WCu5 (R-3c)

WCu5 was built from NbCu5 (R-3c; itself made from MoAl5 by substitution) by replacing Nb by W.

We optimised the atoms and lattice with plane-wave r2SCAN in VASP, keeping the symmetry. For comparison we relaxed it with LDA (VASP) and the machine-learned potential MACE-MPA-0.

Computing times, on virtual CPUs of a shared server
Method | k-points | One run
r2SCAN (VASP) | 8×8×8 | not given
r2SCAN (GPAW) | 8×8×8 | 12 min on 8 CPUs
LDA (VASP) | 8×8×8 | not given
r2SCAN (GPAW, second run) | 8×8×8 | 11 min on 8 CPUs
MACE-MPA-0 | n/a | under 1 s on 1 CPU
One run is the wall time to compute the 12-atom cell from scratch, at fixed geometry with those k-points, plus any analysis of its bands, orbitals and charges, which differs between methods.

The density of states is a broadened average over interpolated bands, and can be 20% or more from the value at the Fermi level itself.

The crystal is trigonal (R-3c). Its primitive cell in POSCAR format:
WCu5
1.0
-2.2383 3.8768 0
2.2383 3.8768 0
-2.2383 -1.2923 -8.5461
Cu W
10 2
Direct
0.8348 0.3304 0.4957
0.9229 0.5 0.25
0.0771 0.5 0.75
0.6652 0.6696 0.0043
0.4229 0.8271 0.75
0.1652 0.6696 0.5043
0.5771 0.1729 0.25
0.3348 0.3304 0.9957
0.75 0.1729 0.75
0.25 0.8271 0.25
0 0 0
0.5 0 0.5

Formation energy (eV/atom): r2SCAN gives 0.371, LDA gives 0.337, MACE-MPA-0 gives 0.319
Volume per atom (Å³): r2SCAN gives 12.36, LDA gives 11.87, MACE-MPA-0 gives 12.61
Bulk modulus (GPa): MACE-MPA-0 gives 183
Density of states within 0.4 eV of E_F (states/eV per atom): r2SCAN gives 0.64, LDA gives 0.67

It has no band gap in r2SCAN, and the states at the Fermi level are mainly W d and Cu d.

At 0 K, MACE-MPA-0 finds no imaginary vibration in a supercell of 48 atoms. In r2SCAN it is unstable against its elements.